Relaxed structures: PbSnO3

In PbSnO3, every Pb atom was replaced by Ca, Zn, Cd or Ba. Each began in the structure of PbSnO3, and the atoms and the lattice relaxed within its symmetry.

PbSnO3 (C2/m), relaxed in r2SCAN+rVV10:
{"group": "C2/m", "cell": {"a": 14.225, "b": 3.241, "c": 7.559, "beta": 119.57}, "sites": [["O", "4i", 0.0634, 0, 0.7378], ["O", "4i", 0.1661, 0.5, 0.5302], ["O", "4i", 0.2215, 0.5, 0.1104], ["Pb", "4i", 0.1114, 0, 0.294], ["Sn", "4i", 0.1633, 0.5, 0.7965]]}

PbSnO3 (C2/m), relaxed in rVV10:
{"group": "C2/m", "cell": {"a": 14.405, "b": 3.324, "c": 7.583, "beta": 118.04}, "sites": [["O", "4i", 0.0634, 0, 0.7476], ["O", "4i", 0.1668, 0.5, 0.5319], ["O", "4i", 0.222, 0.5, 0.1145], ["Pb", "4i", 0.1156, 0, 0.2951], ["Sn", "4i", 0.1614, 0.5, 0.7991]]}

CaSnO3 (C2/m), relaxed in r2SCAN+rVV10:
{"group": "C2/m", "cell": {"a": 12.858, "b": 3.267, "c": 6.88, "beta": 110.38}, "sites": [["Ca", "4i", 0.1367, 0, 0.3069], ["O", "4i", 0.0541, 0, 0.8212], ["O", "4i", 0.1537, 0.5, 0.5335], ["O", "4i", 0.2191, 0.5, 0.1316], ["Sn", "4i", 0.1484, 0.5, 0.8137]]}

CaSnO3 (C2/m), relaxed in rVV10:
{"group": "C2/m", "cell": {"a": 13.002, "b": 3.341, "c": 6.954, "beta": 109.9}, "sites": [["Ca", "4i", 0.1377, 0, 0.3103], ["O", "4i", 0.0514, 0, 0.8177], ["O", "4i", 0.155, 0.5, 0.5343], ["O", "4i", 0.2163, 0.5, 0.1316], ["Sn", "4i", 0.1464, 0.5, 0.8141]]}

ZnSnO3 (C2/m), relaxed in r2SCAN+rVV10:
{"group": "C2/m", "cell": {"a": 10.817, "b": 3.2, "c": 7.389, "beta": 107.15}, "sites": [["O", "4i", 0.0262, 0, 0.7881], ["O", "4i", 0.1647, 0.5, 0.5605], ["O", "4i", 0.2117, 0.5, 0.1215], ["Sn", "4i", 0.1499, 0.5, 0.828], ["Zn", "4i", 0.1387, 0, 0.3967]]}

ZnSnO3 (C2/m), relaxed in rVV10:
{"group": "C2/m", "cell": {"a": 10.984, "b": 3.273, "c": 7.656, "beta": 107.66}, "sites": [["O", "4i", 0.0265, 0, 0.7832], ["O", "4i", 0.168, 0.5, 0.5643], ["O", "4i", 0.2101, 0.5, 0.1174], ["Sn", "4i", 0.152, 0.5, 0.8277], ["Zn", "4i", 0.136, 0, 0.404]]}

CdSnO3 (C2/m), relaxed in r2SCAN+rVV10:
{"group": "C2/m", "cell": {"a": 12.036, "b": 3.24, "c": 7.169, "beta": 106.8}, "sites": [["Cd", "4i", 0.138, 0, 0.3425], ["O", "4i", 0.0452, 0, 0.8175], ["O", "4i", 0.1589, 0.5, 0.5573], ["O", "4i", 0.2162, 0.5, 0.1275], ["Sn", "4i", 0.1493, 0.5, 0.8279]]}

CdSnO3 (C2/m), relaxed in rVV10:
{"group": "C2/m", "cell": {"a": 12.197, "b": 3.321, "c": 7.28, "beta": 106.23}, "sites": [["Cd", "4i", 0.137, 0, 0.3461], ["O", "4i", 0.0441, 0, 0.818], ["O", "4i", 0.1598, 0.5, 0.5587], ["O", "4i", 0.2154, 0.5, 0.1281], ["Sn", "4i", 0.1485, 0.5, 0.8297]]}

BaSnO3 (C2/m), relaxed in r2SCAN+rVV10:
{"group": "C2/m", "cell": {"a": 14.152, "b": 3.359, "c": 7.274, "beta": 107.88}, "sites": [["Ba", "4i", 0.1196, 0, 0.2977], ["O", "4i", 0.0759, 0, 0.8473], ["O", "4i", 0.1561, 0.5, 0.5615], ["O", "4i", 0.225, 0.5, 0.1271], ["Sn", "4i", 0.1619, 0.5, 0.8325]]}

BaSnO3 (C2/m), relaxed in rVV10:
{"group": "C2/m", "cell": {"a": 14.337, "b": 3.449, "c": 7.326, "beta": 108.06}, "sites": [["Ba", "4i", 0.1204, 0, 0.2966], ["O", "4i", 0.0738, 0, 0.8457], ["O", "4i", 0.1556, 0.5, 0.5587], ["O", "4i", 0.2238, 0.5, 0.1281], ["Sn", "4i", 0.1599, 0.5, 0.8311]]}

BaSnO3 (C2/m), held on the lattice of PbSnO3, relaxed in r2SCAN+rVV10:
{"group": "C2/m", "cell": {"a": 14.225, "b": 3.241, "c": 7.56, "beta": 119.58}, "sites": [["Ba", "4i", 0.1218, 0, 0.2673], ["O", "4i", 0.0661, 0, 0.7783], ["O", "4i", 0.1625, 0.5, 0.5407], ["O", "4i", 0.2203, 0.5, 0.1098], ["Sn", "4i", 0.1582, 0.5, 0.7967]]}

BaSnO3 (C2/m), held on the lattice of PbSnO3, relaxed in rVV10:
{"group": "C2/m", "cell": {"a": 14.405, "b": 3.324, "c": 7.583, "beta": 118.04}, "sites": [["Ba", "4i", 0.1243, 0, 0.2716], ["O", "4i", 0.0663, 0, 0.7967], ["O", "4i", 0.1583, 0.5, 0.5404], ["O", "4i", 0.2224, 0.5, 0.1158], ["Sn", "4i", 0.1563, 0.5, 0.8017]]}
